Relaxed structures: TiNiSi

Films of TiNiSi with (001) faces were cut to different thicknesses. Each has the bulk's composition, and bare surfaces. Indices refer to the conventional cell of the ordered crystal (P4/nmm). The in-plane lattice was held at the bulk's, and all atoms relaxed.

The (001) surface of TiNiSi (P4/nmm), 6.2 Å film, relaxed in PBE (VASP):
6
Lattice="3.6082 0 0 0 3.6082 0 0 0 17.1948" pbc="T T F"
Ti 0 1.804 6.717
Si 1.804 0 6.926
Ni 0 0 8.597
Ni 1.804 1.804 8.597
Si 0 1.804 10.269
Ti 1.804 0 10.478

The (001) surface of TiNiSi (P4/nmm), 12.4 Å film, relaxed in PBE (VASP):
12
Lattice="3.6082 0 0 0 3.6082 0 0 0 23.404" pbc="T T F"
Ti 0 1.804 6.708
Si 1.804 0 6.959
Ni 0 0 8.601
Ni 1.804 1.804 8.601
Si 0 1.804 10.132
Ti 1.804 0 10.68
Ti 0 1.804 12.724
Si 1.804 0 13.272
Ni 0 0 14.803
Ni 1.804 1.804 14.803
Si 0 1.804 16.445
Ti 1.804 0 16.696

The (001) surface of TiNiSi (P4/nmm), 18.6 Å film, relaxed in PBE (VASP):
18
Lattice="3.6082 0 0 0 3.6082 0 0 0 29.6132" pbc="T T F"
Ti 0 1.804 6.708
Si 1.804 0 6.96
Ni 0 0 8.601
Ni 1.804 1.804 8.601
Si 0 1.804 10.127
Ti 1.804 0 10.688
Ti 0 1.804 12.716
Si 1.804 0 13.286
Ni 0 0 14.807
Ni 1.804 1.804 14.807
Si 0 1.804 16.327
Ti 1.804 0 16.897
Ti 0 1.804 18.926
Si 1.804 0 19.486
Ni 0 0 21.012
Ni 1.804 1.804 21.012
Si 0 1.804 22.653
Ti 1.804 0 22.906
